Relaxed structures: LaPb2NbO6

In LaPb2NbO6, every La atom was replaced by Sc, Y or Bi. Each began in the structure of LaPb2NbO6, and the atoms and the lattice relaxed within its symmetry.

ScPb2NbO6 (Amm2), relaxed in PBEsol (VASP):
{"group": "Amm2", "cell": {"a": 8.033, "b": 5.794, "c": 5.894}, "sites": [["Nb", "2a", 0, 0, 0.4886], ["O", "4c", 0.2374, 0, 0.559], ["O", "4d", 0, 0.2497, 0.289], ["O", "4e", 0.5, 0.2322, 0.7967], ["Pb", "4c", 0.2755, 0, 0.9612], ["Sc", "2b", 0.5, 0, 0.5136]]}

YPb2NbO6 (Amm2), held on the lattice of LaPb2NbO6, relaxed in PBEsol (VASP):
{"group": "Amm2", "cell": {"a": 7.985, "b": 6.468, "c": 6.798}, "sites": [["Nb", "2a", 0, 0, 0.4727], ["O", "4c", 0.2261, 0, 0.5791], ["O", "4d", 0, 0.2256, 0.3132], ["O", "4e", 0.5, 0.2188, 0.8127], ["Pb", "4c", 0.2714, 0, 0.9145], ["Y", "2b", 0.5, 0, 0.5024]]}
